Relaxed structures: LiAgCrO4

In LiAgCrO4, every Li atom was replaced by Na, K or Cu. Each began in the structure of LiAgCrO4, and the atoms and the lattice relaxed within its symmetry.

LiAgCrO4 (I-4), relaxed in vdW-DF2 (VASP):
{"group": "I-4", "cell": {"a": 5.122, "c": 8.351}, "sites": [["Ag", "2b", 0, 0, 0.5], ["Cr", "2d", 0, 0.5, 0.75], ["Li", "2a", 0, 0, 0], ["O", "8g", 0.1532, 0.2783, 0.8671]]}

NaAgCrO4 (I-4), relaxed in PBEsol (VASP):
{"group": "I-4", "cell": {"a": 5.393, "c": 8.2}, "sites": [["Ag", "2b", 0, 0, 0.5], ["Cr", "2d", 0, 0.5, 0.75], ["Na", "2a", 0, 0, 0], ["O", "8g", 0.1726, 0.6834, 0.6341]]}

NaAgCrO4 (I-4), relaxed in r2SCAN (VASP):
{"group": "I-4", "cell": {"a": 5.453, "c": 8.09}, "sites": [["Ag", "2b", 0, 0, 0.5], ["Cr", "2d", 0, 0.5, 0.75], ["Na", "2a", 0, 0, 0], ["O", "8g", 0.1764, 0.6782, 0.6323]]}

NaAgCrO4 (I-4), relaxed in vdW-DF2 (VASP):
{"group": "I-4", "cell": {"a": 5.503, "c": 8.516}, "sites": [["Ag", "2b", 0, 0, 0.5], ["Cr", "2d", 0, 0.5, 0.75], ["Na", "2a", 0, 0, 0], ["O", "8g", 0.1739, 0.3177, 0.8639]]}

KAgCrO4 (I-4), relaxed in PBEsol (VASP):
{"group": "I-4", "cell": {"a": 5.809, "c": 8.194}, "sites": [["Ag", "2b", 0, 0, 0.5], ["Cr", "2d", 0, 0.5, 0.75], ["K", "2a", 0, 0, 0], ["O", "8g", 0.13, 0.6952, 0.635]]}

KAgCrO4 (I-4), relaxed in r2SCAN (VASP) (doubtful: it relaxed to a cell whose proportions differ from the given one's by over 8%):
{"group": "I-4", "cell": {"a": 5.945, "c": 7.905}, "sites": [["Ag", "2b", 0, 0, 0.5], ["Cr", "2d", 0, 0.5, 0.75], ["K", "2a", 0, 0, 0], ["O", "8g", 0.1308, 0.6904, 0.6308]]}

KAgCrO4 (I-4), relaxed in vdW-DF2 (VASP):
{"group": "I-4", "cell": {"a": 6.014, "c": 8.284}, "sites": [["Ag", "2b", 0, 0, 0.5], ["Cr", "2d", 0, 0.5, 0.75], ["K", "2a", 0, 0, 0], ["O", "8g", 0.1369, 0.6871, 0.6343]]}

CuAgCrO4 (I-4), relaxed in PBEsol (VASP):
{"group": "I-4", "cell": {"a": 4.994, "c": 8.136}, "sites": [["Ag", "2b", 0, 0, 0.5], ["Cr", "2d", 0, 0.5, 0.75], ["Cu", "2a", 0, 0, 0], ["O", "8g", 0.1646, 0.28, 0.8694]]}

CuAgCrO4 (I-4), relaxed in r2SCAN (VASP):
{"group": "I-4", "cell": {"a": 5.072, "c": 8.09}, "sites": [["Ag", "2b", 0, 0, 0.5], ["Cr", "2d", 0, 0.5, 0.75], ["Cu", "2a", 0, 0, 0], ["O", "8g", 0.1607, 0.2798, 0.8702]]}

CuAgCrO4 (I-4), relaxed in vdW-DF2 (VASP):
{"group": "I-4", "cell": {"a": 5.233, "c": 8.361}, "sites": [["Ag", "2b", 0, 0, 0.5], ["Cr", "2d", 0, 0.5, 0.75], ["Cu", "2a", 0, 0, 0], ["O", "8g", 0.1562, 0.2828, 0.8685]]}
